Crystal record: VTa2NbC4 (R3m)

The starting structure is that of TaC (Fm-3m), with 1/4 of the Ta replaced by Nb and 1/4 of the Ta replaced by V in one ordered arrangement.

Method
We optimised the atoms and lattice with plane-wave r2SCAN in our DFT code, keeping the symmetry. We then ran the hybrid HISS (our DFT code) on the result. For comparison we relaxed it with PBEsol (our DFT code) and the machine-learned potential PET-MAD-S 1.6.

Computing times, on virtual CPUs of a shared AMD EPYC server
Method | k-points | One run
r2SCAN (our DFT code) | 14×14×14 | 2.5 min on 2 CPUs
r2SCAN (VASP) | 14×14×14 | not given
PBEsol (our DFT code) | 14×14×14 | 2.3 min on 1 CPU
r2SCAN+SOC (our DFT code) | 14×14×14 | 3.8 min on 2 CPUs
HSE06 (our DFT code) | 13×13×13 | 94 s on 16 CPUs
HISS (our DFT code) | 13×13×13 | 88 s on 16 CPUs
PET-MAD-S 1.6 | n/a | under 1 s on 1 CPU
PBEsol+DMFT (w2dynamics) | 12×12×12 | not given
One run is the wall time to compute the 8-atom cell from scratch, at fixed geometry with those k-points, plus any analysis of its bands, orbitals and charges, which differs between methods. DMFT's k-points and times are for primitive cells, which can have fewer atoms, and one run covers its bands and all the iterations of its loop.

The formation energy's elemental references include diamond-cubic C. HISS tends to make a metal's bands too wide and its moments too large, so a GGA is often nearer to measurement. HISS is a doubly range-separated hybrid on PBE, with exact exchange only at middle range. The density of states is a broadened average over interpolated bands, and can be 20% or more from the value at the Fermi level itself.

Properties
Property | Method and value
Formation energy (eV/atom) | r2SCAN gives −0.665, PBEsol gives −0.607, PET-MAD-S 1.6 gives −0.678
Volume per atom (Å³) | r2SCAN gives 10.63, PBEsol gives 10.44, PET-MAD-S 1.6 gives 10.63
Bulk modulus (GPa) | PBEsol gives 329, PET-MAD-S 1.6 gives 237
Density of states at E_F (states/eV per atom) | r2SCAN gives 0.38, PBEsol gives 0.39, HISS gives 0.30
Shear modulus (GPa) | PBEsol gives 222, PET-MAD-S 1.6 gives 150
Debye temperature from elasticity (K) | PBEsol gives 677, PET-MAD-S 1.6 gives 558

It has no band gap in r2SCAN, and the states at the Fermi level are mainly V d and Ta d. It has none in HSE06 or HISS either. Dynamical mean-field theory (PBEsol+DMFT in w2dynamics; U = 3 eV and J = 0.48 eV on Nb d; U = 4.9 eV and J = 0.64 eV on V d) describes the paramagnet at 600 K. Such results depend on U and J. The paramagnet is a Fermi liquid. It has a mass enhancement of 1.1 and no large unscreened d moment.

Stability
At 0 K, PBEsol finds no imaginary vibration at the zone centre.

Structure
The crystal is trigonal (R3m). Its primitive cell in POSCAR format:
VTa2NbC4
1.0
-3.1179 0 0
1.5589 -2.7001 0
1.5589 0.9 10.1012
C V Nb Ta
4 1 1 2
Direct
0.2424 0.6212 0.8635
0.756 0.878 0.6339
0.253 0.1265 0.3795
0.7484 0.3742 0.1226
0.5004 0.2502 0.7505
0.9939 0.9969 0.9908
0.006 0.503 0.509
0.5 0.75 0.25